Relaxed structures: Ba2BO3Br

In Ba2BO3Br, a fraction x of the Br atoms was replaced by Cl. Every composition used one cell of 14 atoms with 2 of these sites, and the atoms and the lattice relaxed.

Ba2BO3Br (P-3m1), relaxed in PBEsol (our DFT code):
{"group": "P-3m1", "cell": {"a": 5.481, "c": 10.909}, "sites": [["B", "2c", 0, 0, 0.1323], ["Ba", "2d", "1/3", "2/3", 0.0731], ["Ba", "2d", "1/3", "2/3", 0.7004], ["Br", "2d", "1/3", "2/3", 0.3871], ["O", "6i", 0.1464, 0.2928, 0.8679]]}

Ba2BO3Br (P-3m1), relaxed in TM (VASP):
{"group": "P-3m1", "cell": {"a": 5.513, "c": 10.952}, "sites": [["B", "2c", 0, 0, 0.132], ["Ba", "2d", "1/3", "2/3", 0.0724], ["Ba", "2d", "1/3", "2/3", 0.6997], ["Br", "2d", "1/3", "2/3", 0.3866], ["O", "6i", 0.1461, 0.2922, 0.8682]]}

Ba2BO3Br (P-3m1), relaxed in HISS+SOC (our DFT code):
{"group": "P-3m1", "cell": {"a": 5.501, "c": 11.066}, "sites": [["B", "2c", 0, 0, 0.1321], ["Ba", "2d", "1/3", "2/3", 0.0731], ["Ba", "2d", "1/3", "2/3", 0.7023], ["Br", "2d", "1/3", "2/3", 0.388], ["O", "6i", 0.1446, 0.2892, 0.8681]]}

Ba4B2O6BrCl (P3m1), relaxed in PBEsol (our DFT code):
{"group": "P3m1", "cell": {"a": 5.466, "c": 10.754}, "sites": [["B", "1a", 0, 0, 0.1349], ["B", "1a", 0, 0, 0.8657], ["Ba", "1b", "1/3", "2/3", 0.0761], ["Ba", "1b", "1/3", "2/3", 0.6957], ["Ba", "1c", "2/3", "1/3", 0.3045], ["Ba", "1c", "2/3", "1/3", 0.9271], ["Br", "1c", "2/3", "1/3", 0.612], ["Cl", "1b", "1/3", "2/3", 0.3822], ["O", "3d", 0.1468, 0.2935, 0.8659], ["O", "3d", 0.2934, 0.1467, 0.1347]]}

Ba4B2O6BrCl (P3m1), relaxed in HISS+SOC (our DFT code):
{"group": "P3m1", "cell": {"a": 5.486, "c": 10.902}, "sites": [["B", "1a", 0, 0, 0.1348], ["B", "1a", 0, 0, 0.8659], ["Ba", "1b", "1/3", "2/3", 0.0763], ["Ba", "1b", "1/3", "2/3", 0.6977], ["Ba", "1c", "2/3", "1/3", 0.303], ["Ba", "1c", "2/3", "1/3", 0.9271], ["Br", "1c", "2/3", "1/3", 0.6102], ["Cl", "1b", "1/3", "2/3", 0.3827], ["O", "3d", 0.1449, 0.2898, 0.8662], ["O", "3d", 0.2897, 0.1449, 0.1345]]}

Ba2BO3Cl (P-3m1), relaxed in PBEsol (our DFT code):
{"group": "P-3m1", "cell": {"a": 5.451, "c": 10.565}, "sites": [["B", "2c", 0, 0, 0.1373], ["Ba", "2d", "1/3", "2/3", 0.0762], ["Ba", "2d", "1/3", "2/3", 0.6896], ["Cl", "2d", "1/3", "2/3", 0.3846], ["O", "6i", 0.147, 0.2941, 0.8629]]}

Ba2BO3Cl (P-3m1), relaxed in r2SCAN (our DFT code):
{"group": "P-3m1", "cell": {"a": 5.496, "c": 10.724}, "sites": [["B", "2c", 0, 0, 0.1375], ["Ba", "2d", "1/3", "2/3", 0.0764], ["Ba", "2d", "1/3", "2/3", 0.6906], ["Cl", "2d", "1/3", "2/3", 0.3854], ["O", "6i", 0.1455, 0.291, 0.8629]]}

Ba2BO3Cl (P-3m1), relaxed in TM (VASP):
{"group": "P-3m1", "cell": {"a": 5.48, "c": 10.613}, "sites": [["B", "2c", 0, 0, 0.1369], ["Ba", "2d", "1/3", "2/3", 0.0753], ["Ba", "2d", "1/3", "2/3", 0.6889], ["Cl", "2d", "1/3", "2/3", 0.384], ["O", "6i", 0.1468, 0.2936, 0.8632]]}

Ba2BO3Cl (P-3m1), relaxed in HISS+SOC (our DFT code):
{"group": "P-3m1", "cell": {"a": 5.472, "c": 10.696}, "sites": [["B", "2c", 0, 0, 0.1373], ["Ba", "2d", "1/3", "2/3", 0.0763], ["Ba", "2d", "1/3", "2/3", 0.6911], ["Cl", "2d", "1/3", "2/3", 0.3862], ["O", "6i", 0.1452, 0.2903, 0.863]]}
